Mg4HgS2Te3 (Cm)

Mg4HgS2Te3 was modelled from Cd4HgS2Se3 (Cm; itself made from CdSe by substitution) by replacing Se by Te, then replacing Cd by Mg.

The geometry is from HSE06 (VASP, 450 eV cutoff) under symmetry constraints. Values from r2SCAN (VASP) follow a separate relaxation.

Computing times, on virtual CPUs of a shared Intel Xeon server
Method | k-points | One run
HSE06 (VASP) | 3×2×3 | not given
r2SCAN (VASP) | 5×4×5 | not given
LAK (VASP) | 5×4×5 | not given
TASK (GPAW) | 5×4×5 | 9.8 min on 6 CPUs
SCAN0 (VASP) | 3×2×3 | not given
One run is the wall time to compute the 10-atom cell from scratch, at fixed geometry with those k-points, plus any analysis of its bands, orbitals and charges, which differs between methods. Semilocal runs correct the energies, forces and stresses of HSE06 (VASP) for a coarse k-mesh, and a single run's time leaves them out.

Spin-orbit coupling is left out of the properties listed below, though the crystal holds Hg and Te. The formation energy's elemental references include the S8 molecule. The HSE06 k-mesh is coarse, which can put its gap about 0.1 eV off.

The crystal is monoclinic (Cm). Its primitive cell in JSON:
{"lattice_angstrom": [[0.0, 4.3746, 0.0], [-1.6638, 0.0, 5.895], [11.3412, -2.1873, 0.0314]], "species": ["S", "S", "Te", "Te", "Te", "Mg", "Mg", "Mg", "Mg", "Hg"], "fractional": [[0.1041, 0.3551, 0.2083], [0.2948, 0.5362, 0.5896], [0.5009, 0.7439, 0.0018], [0.6957, 0.9466, 0.3914], [0.9034, 0.1564, 0.8069], [0.0133, 0.0274, 0.0267], [0.5993, 0.5548, 0.1987], [0.1997, 0.23, 0.3995], [0.3879, 0.4136, 0.7759], [0.8006, 0.7861, 0.6013]]}

Method | Band gap (eV) | Formation energy (eV/atom) | Volume per atom (Å³)
HSE06 | 2.07 | −0.999 | 29.27
r2SCAN | 1.66 | −1.031 | 29.31

In HSE06 the gap is nearly direct. SCAN0 typically makes a semiconductor's gap 0.7 eV too wide. The hybrid SCAN0 in the program VASP disagrees on the band gap, giving 2.91 eV. PBEsol in the program VASP disagrees on the band gap, giving 1.14 eV.

At 0 K, the machine-learned potential MACE-MPA-0 finds no imaginary vibration in a supercell of 80 atoms.